Relaxed structures: CsAsS3

In CsAsS3, every Cs atom was replaced by K or Rb. Each began in the structure of CsAsS3, and the atoms and the lattice relaxed within its symmetry.

CsAsS3 (Immm), relaxed in PBEsol (GPAW):
{"group": "Immm", "cell": {"a": 7.162, "b": 8.748, "c": 9.727}, "sites": [["As", "4i", 0, 0, 0.3383], ["Cs", "4g", 0, 0.2617, 0], ["S", "4h", 0, 0.1904, 0.5], ["S", "8m", 0.2459, 0.5, 0.2715]]}

KAsS3 (Immm), unstable to distortion according to a learned potential, relaxed in PBEsol (GPAW):
{"group": "Immm", "cell": {"a": 6.909, "b": 8.145, "c": 9.39}, "sites": [["As", "4i", 0, 0, 0.334], ["K", "4g", 0, 0.2511, 0], ["S", "4h", 0, 0.2053, 0.5], ["S", "8m", 0.2379, 0.5, 0.2814]]}

RbAsS3 (Immm), relaxed in PBEsol (GPAW):
{"group": "Immm", "cell": {"a": 6.997, "b": 8.389, "c": 9.525}, "sites": [["As", "4i", 0, 0, 0.3358], ["Rb", "4g", 0, 0.2576, 0], ["S", "4h", 0, 0.1991, 0.5], ["S", "8m", 0.2402, 0.5, 0.2768]]}

RbAsS3 (Immm), relaxed in r2SCAN (VASP):
{"group": "Immm", "cell": {"a": 7.131, "b": 8.602, "c": 9.631}, "sites": [["As", "4i", 0, 0, 0.3373], ["Rb", "4g", 0, 0.2577, 0], ["S", "4h", 0, 0.1923, 0.5], ["S", "8m", 0.2473, 0.5, 0.2732]]}

RbAsS3 (Immm), held on the lattice of CsAsS3, relaxed in HSE06 (VASP):
{"group": "Immm", "cell": {"a": 7.409, "b": 9.323, "c": 9.941}, "sites": [["As", "4i", 0, 0, 0.3421], ["Rb", "4g", 0, 0.2463, 0], ["S", "4h", 0, 0.1752, 0.5], ["S", "8m", 0.2417, 0, 0.234]]}

RbAsS3 (Immm), held on the lattice of CsAsS3, relaxed in PBEsol (GPAW):
{"group": "Immm", "cell": {"a": 7.164, "b": 8.747, "c": 9.73}, "sites": [["As", "4i", 0, 0, 0.3382], ["Rb", "4g", 0, 0.2525, 0], ["S", "4h", 0, 0.1904, 0.5], ["S", "8m", 0.2467, 0.5, 0.2725]]}

RbAsS3 (Immm), held on the lattice of CsAsS3, relaxed in r2SCAN (VASP):
{"group": "Immm", "cell": {"a": 7.326, "b": 8.991, "c": 9.857}, "sites": [["As", "4i", 0, 0, 0.3399], ["Rb", "4g", 0, 0.252, 0], ["S", "4h", 0, 0.1836, 0.5], ["S", "8m", 0.2457, 0, 0.2315]]}
